Relaxed structures: MgH2O2

In MgH2O2, every Mg atom was replaced by Ca, Mn or Cd. Each began in the structure of MgH2O2, and the atoms and the lattice relaxed within its symmetry.

MgH2O2 (P-3m1), relaxed in r2SCAN+rVV10 (VASP):
{"group": "P-3m1", "cell": {"a": 3.122, "c": 4.582}, "sites": [["H", "2d", "1/3", "2/3", 0.4369], ["Mg", "1a", 0, 0, 0], ["O", "2d", "1/3", "2/3", 0.2264]]}

MgH2O2 (P-3m1), relaxed in rev-vdW-DF2 (VASP):
{"group": "P-3m1", "cell": {"a": 3.156, "c": 4.65}, "sites": [["H", "2d", "1/3", "2/3", 0.4336], ["Mg", "1a", 0, 0, 0], ["O", "2d", "1/3", "2/3", 0.224]]}

MgH2O2 (P-3m1), relaxed in LDA (GPAW):
{"group": "P-3m1", "cell": {"a": 3.102, "c": 4.441}, "sites": [["H", "2d", "1/3", "2/3", 0.4533], ["Mg", "1a", 0, 0, 0], ["O", "2d", "1/3", "2/3", 0.2327]]}

CaH2O2 (P-3m1), relaxed in rev-vdW-DF2 (VASP):
{"group": "P-3m1", "cell": {"a": 3.585, "c": 4.809}, "sites": [["Ca", "1a", 0, 0, 0], ["H", "2d", "1/3", "2/3", 0.4425], ["O", "2d", "1/3", "2/3", 0.2394]]}

MnH2O2 (P-3m1), spin-polarized, not the ground state, relaxed in r2SCAN+rVV10 (VASP):
{"group": "P-3m1", "cell": {"a": 3.306, "c": 4.561}, "sites": [["H", "2d", "1/3", "2/3", 0.4478], ["Mn", "1a", 0, 0, 0], ["O", "2d", "1/3", "2/3", 0.2353]]}

MnH2O2 (P-3m1), spin-polarized, not the ground state, relaxed in LDA (CP2K):
{"group": "P-3m1", "cell": {"a": 3.25, "c": 4.447}, "sites": [["H", "2d", "1/3", "2/3", 0.4594], ["Mn", "1a", 0, 0, 0], ["O", "2d", "1/3", "2/3", 0.2385]]}

CdH2O2 (P-3m1), relaxed in r2SCAN+rVV10 (VASP):
{"group": "P-3m1", "cell": {"a": 3.511, "c": 4.551}, "sites": [["Cd", "1a", 0, 0, 0], ["H", "2d", "1/3", "2/3", 0.457], ["O", "2d", "1/3", "2/3", 0.244]]}

CdH2O2 (P-3m1), relaxed in LDA (GPAW):
{"group": "P-3m1", "cell": {"a": 3.45, "c": 4.435}, "sites": [["Cd", "1a", 0, 0, 0], ["H", "2d", "1/3", "2/3", 0.4676], ["O", "2d", "1/3", "2/3", 0.246]]}

MnH2O2 (P-3m1), held on the lattice of MgH2O2, spin-polarized, relaxed in r2SCAN+rVV10 (VASP):
{"group": "P-3m1", "cell": {"a": 3.122, "c": 4.582}, "sites": [["H", "2d", "1/3", "2/3", 0.4601], ["Mn", "1a", 0, 0, 0], ["O", "2d", "1/3", "2/3", 0.2488]]}

MnH2O2 (P-3m1), held on the lattice of MgH2O2, spin-polarized, relaxed in rev-vdW-DF2 (VASP):
{"group": "P-3m1", "cell": {"a": 3.156, "c": 4.65}, "sites": [["H", "2d", "1/3", "2/3", 0.4547], ["Mn", "1a", 0, 0, 0], ["O", "2d", "1/3", "2/3", 0.244]]}

MnH2O2 (P-3m1), held on the lattice of MgH2O2, spin-polarized, relaxed in LDA (CP2K):
{"group": "P-3m1", "cell": {"a": 3.131, "c": 4.45}, "sites": [["H", "2d", "1/3", "2/3", 0.4695], ["Mn", "1a", 0, 0, 0], ["O", "2d", "1/3", "2/3", 0.2485]]}
